Relaxed structures: CoPt

In CoPt, one Co atom in 16 was replaced by As, Sb or Au. All runs used one cell of 32 atoms, in which the atoms and the lattice relaxed.

As substituting for Co in CoPt (P4/mmm), 1 in 16, spin-polarized, relaxed in r2SCAN:
{"group": "I4/mmm", "cell": {"a": 7.623, "c": 14.905}, "sites": [["As", "2a", 0, 0, 0], ["Co", "2b", 0, 0, 0.5], ["Co", "4c", 0, 0.5, 0], ["Co", "4d", 0, 0.5, 0.25], ["Co", "4e", 0, 0, 0.2493], ["Co", "8f", 0.25, 0.25, 0.25], ["Co", "8h", 0.2386, 0.2386, 0.5], ["Pt", "16n", 0, 0.25, 0.3739], ["Pt", "16n", 0, 0.2518, 0.1249]]}

As substituting for Co in CoPt (P4/mmm), 1 in 16, spin-polarized, relaxed in PBEsol:
{"group": "I4/mmm", "cell": {"a": 7.558, "c": 14.664}, "sites": [["As", "2a", 0, 0, 0], ["Co", "2b", 0, 0, 0.5], ["Co", "4c", 0, 0.5, 0], ["Co", "4d", 0, 0.5, 0.25], ["Co", "4e", 0, 0, 0.2489], ["Co", "8f", 0.25, 0.25, 0.25], ["Co", "8h", 0.2398, 0.2398, 0.5], ["Pt", "16n", 0, 0.2495, 0.3737], ["Pt", "16n", 0, 0.2528, 0.1255]]}

Sb substituting for Co in CoPt (P4/mmm), 1 in 16, spin-polarized, relaxed in r2SCAN:
{"group": "I4/mmm", "cell": {"a": 7.642, "c": 14.995}, "sites": [["Co", "2b", 0, 0, 0.5], ["Co", "4c", 0, 0.5, 0], ["Co", "4d", 0, 0.5, 0.25], ["Co", "4e", 0, 0, 0.2501], ["Co", "8f", 0.25, 0.25, 0.25], ["Co", "8h", 0.2376, 0.2376, 0.5], ["Pt", "16n", 0, 0.2494, 0.3742], ["Pt", "16n", 0, 0.2543, 0.1275], ["Sb", "2a", 0, 0, 0]]}

Sb substituting for Co in CoPt (P4/mmm), 1 in 16, spin-polarized, relaxed in PBEsol:
{"group": "I4/mmm", "cell": {"a": 7.576, "c": 14.758}, "sites": [["Co", "2b", 0, 0, 0.5], ["Co", "4c", 0, 0.5, 0], ["Co", "4d", 0, 0.5, 0.25], ["Co", "4e", 0, 0, 0.2495], ["Co", "8f", 0.25, 0.25, 0.25], ["Co", "8h", 0.2385, 0.2385, 0.5], ["Pt", "16n", 0, 0.2489, 0.3738], ["Pt", "16n", 0, 0.2554, 0.1278], ["Sb", "2a", 0, 0, 0]]}

Au substituting for Co in CoPt (P4/mmm), 1 in 16, spin-polarized, relaxed in r2SCAN:
{"group": "I4/mmm", "cell": {"a": 7.647, "c": 14.898}, "sites": [["Au", "2a", 0, 0, 0], ["Co", "2b", 0, 0, 0.5], ["Co", "4c", 0, 0.5, 0], ["Co", "4d", 0, 0.5, 0.25], ["Co", "4e", 0, 0, 0.2496], ["Co", "8f", 0.25, 0.25, 0.25], ["Co", "8h", 0.2458, 0.2458, 0.5], ["Pt", "16n", 0, 0.2487, 0.375], ["Pt", "16n", 0, 0.2547, 0.1291]]}

Au substituting for Co in CoPt (P4/mmm), 1 in 16, spin-polarized, relaxed in PBEsol:
{"group": "I4/mmm", "cell": {"a": 7.554, "c": 14.771}, "sites": [["Au", "2a", 0, 0, 0], ["Co", "2b", 0, 0, 0.5], ["Co", "4c", 0, 0.5, 0], ["Co", "4d", 0, 0.5, 0.25], ["Co", "4e", 0, 0, 0.2496], ["Co", "8f", 0.25, 0.25, 0.25], ["Co", "8h", 0.244, 0.244, 0.5], ["Pt", "16n", 0, 0.2489, 0.375], ["Pt", "16n", 0, 0.2548, 0.1292]]}
